Relaxed structures: MgTe

In MgTe, a fraction x of the Mg atoms was replaced by Zn. Every composition used one cell of 12 atoms with 6 of these sites, and the atoms and the lattice relaxed.

MgTe (P63/mmc), relaxed in OFR2 (VASP):
{"group": "P6_3/mmc", "cell": {"a": 4.166, "c": 6.779}, "sites": [["Mg", "2a", 0, 0, 0], ["Te", "2d", "1/3", "2/3", 0.75]]}

MgTe (P63/mmc), relaxed in r2SCAN+SOC (our DFT code):
{"group": "P6_3/mmc", "cell": {"a": 4.209, "c": 6.865}, "sites": [["Mg", "2a", 0, 0, 0], ["Te", "2c", "1/3", "2/3", 0.25]]}

Mg5ZnTe6 (P-31m), relaxed in r2SCAN (our DFT code):
{"group": "P-31m", "cell": {"a": 7.261, "c": 6.812}, "sites": [["Mg", "1b", 0, 0, 0.5], ["Mg", "2c", "1/3", "2/3", 0], ["Mg", "2d", "1/3", "2/3", 0.5], ["Te", "6k", 0, 0.3297, 0.2467], ["Zn", "1a", 0, 0, 0]]}

Mg5ZnTe6 (P-31m), relaxed in PBEsol (our DFT code):
{"group": "P-31m", "cell": {"a": 7.207, "c": 6.751}, "sites": [["Mg", "1b", 0, 0, 0.5], ["Mg", "2c", "1/3", "2/3", 0], ["Mg", "2d", "1/3", "2/3", 0.5], ["Te", "6k", 0, 0.3286, 0.2459], ["Zn", "1a", 0, 0, 0]]}

Mg5ZnTe6 (P-31m), relaxed in OFR2 (VASP):
{"group": "P-31m", "cell": {"a": 7.189, "c": 6.726}, "sites": [["Mg", "1b", 0, 0, 0.5], ["Mg", "2c", "1/3", "2/3", 0], ["Mg", "2d", "1/3", "2/3", 0.5], ["Te", "6k", 0, 0.3295, 0.2466], ["Zn", "1a", 0, 0, 0]]}

Mg5ZnTe6 (P-31m), relaxed in r2SCAN+SOC (our DFT code):
{"group": "P-31m", "cell": {"a": 7.264, "c": 6.811}, "sites": [["Mg", "1b", 0, 0, 0.5], ["Mg", "2c", "1/3", "2/3", 0], ["Mg", "2d", "1/3", "2/3", 0.5], ["Te", "6k", 0, 0.3297, 0.2467], ["Zn", "1a", 0, 0, 0]]}

Mg5ZnTe6 (P-31m), relaxed in LDA (CP2K):
{"group": "P-31m", "cell": {"a": 7.202, "c": 6.771}, "sites": [["Mg", "1b", 0, 0, 0.5], ["Mg", "2c", "1/3", "2/3", 0], ["Mg", "2d", "1/3", "2/3", 0.5], ["Te", "6k", 0, 0.3272, 0.2448], ["Zn", "1a", 0, 0, 0]]}

MgZnTe2 (P-31m), unstable to distortion according to a learned potential, relaxed in r2SCAN (our DFT code):
{"group": "P-31m", "cell": {"a": 7.209, "c": 6.691}, "sites": [["Mg", "1a", 0, 0, 0], ["Mg", "2d", "1/3", "2/3", 0.5], ["Te", "6k", 0, 0.3335, 0.2465], ["Zn", "1b", 0, 0, 0.5], ["Zn", "2c", "1/3", "2/3", 0]]}

MgZnTe2 (P-31m), unstable to distortion according to a learned potential, relaxed in PBEsol (our DFT code):
{"group": "P-31m", "cell": {"a": 7.152, "c": 6.609}, "sites": [["Mg", "1a", 0, 0, 0], ["Mg", "2d", "1/3", "2/3", 0.5], ["Te", "6k", 0, 0.3336, 0.2458], ["Zn", "1b", 0, 0, 0.5], ["Zn", "2c", "1/3", "2/3", 0]]}

MgZnTe2 (P-31m), unstable to distortion according to a learned potential, relaxed in OFR2 (VASP):
{"group": "P-31m", "cell": {"a": 7.136, "c": 6.61}, "sites": [["Mg", "1a", 0, 0, 0], ["Mg", "2d", "1/3", "2/3", 0.5], ["Te", "6k", 0, 0.3335, 0.2465], ["Zn", "1b", 0, 0, 0.5], ["Zn", "2c", "1/3", "2/3", 0]]}

MgZnTe2 (P-31m), unstable to distortion according to a learned potential, relaxed in r2SCAN+SOC (our DFT code):
{"group": "P-31m", "cell": {"a": 7.213, "c": 6.692}, "sites": [["Mg", "1a", 0, 0, 0], ["Mg", "2d", "1/3", "2/3", 0.5], ["Te", "6k", 0, 0.3334, 0.7534], ["Zn", "1b", 0, 0, 0.5], ["Zn", "2c", "1/3", "2/3", 0]]}

MgZnTe2 (P-31m), unstable to distortion according to a learned potential, relaxed in LDA (CP2K):
{"group": "P-31m", "cell": {"a": 7.132, "c": 6.612}, "sites": [["Mg", "1a", 0, 0, 0], ["Mg", "2d", "1/3", "2/3", 0.5], ["Te", "6k", 0, 0.3338, 0.2449], ["Zn", "1b", 0, 0, 0.5], ["Zn", "2c", "1/3", "2/3", 0]]}

MgZn5Te6 (P-31m), unstable to distortion according to a learned potential, relaxed in PBEsol (our DFT code):
{"group": "P-31m", "cell": {"a": 7.009, "c": 6.598}, "sites": [["Mg", "1b", 0, 0, 0.5], ["Te", "6k", 0, 0.3395, 0.2459], ["Zn", "1a", 0, 0, 0], ["Zn", "2c", "1/3", "2/3", 0], ["Zn", "2d", "1/3", "2/3", 0.5]]}

MgZn5Te6 (P-31m), unstable to distortion according to a learned potential, relaxed in OFR2 (VASP):
{"group": "P-31m", "cell": {"a": 7.03, "c": 6.589}, "sites": [["Mg", "1b", 0, 0, 0.5], ["Te", "6k", 0, 0.3386, 0.2465], ["Zn", "1a", 0, 0, 0], ["Zn", "2c", "1/3", "2/3", 0], ["Zn", "2d", "1/3", "2/3", 0.5]]}

MgZn5Te6 (P-31m), unstable to distortion according to a learned potential, relaxed in r2SCAN+SOC (our DFT code):
{"group": "P-31m", "cell": {"a": 7.112, "c": 6.64}, "sites": [["Mg", "1b", 0, 0, 0.5], ["Te", "6k", 0, 0.3383, 0.2466], ["Zn", "1a", 0, 0, 0], ["Zn", "2c", "1/3", "2/3", 0], ["Zn", "2d", "1/3", "2/3", 0.5]]}

MgZn5Te6 (P-31m), unstable to distortion according to a learned potential, relaxed in LDA (CP2K):
{"group": "P-31m", "cell": {"a": 6.967, "c": 6.6}, "sites": [["Mg", "1b", 0, 0, 0.5], ["Te", "6k", 0, 0.3407, 0.2454], ["Zn", "1a", 0, 0, 0], ["Zn", "2c", "1/3", "2/3", 0], ["Zn", "2d", "1/3", "2/3", 0.5]]}

ZnTe (P63/mmc), relaxed in OFR2 (VASP):
{"group": "P6_3/mmc", "cell": {"a": 4.013, "c": 6.582}, "sites": [["Te", "2d", "1/3", "2/3", 0.75], ["Zn", "2a", 0, 0, 0]]}

ZnTe (P63/mmc), relaxed in r2SCAN+SOC (our DFT code):
{"group": "P6_3/mmc", "cell": {"a": 4.068, "c": 6.63}, "sites": [["Te", "2d", "1/3", "2/3", 0.75], ["Zn", "2a", 0, 0, 0]]}

ZnTe (P63/mmc), relaxed in LDA (CP2K):
{"group": "P6_3/mmc", "cell": {"a": 3.98, "c": 6.575}, "sites": [["Te", "2c", "1/3", "2/3", 0.25], ["Zn", "2a", 0, 0, 0]]}
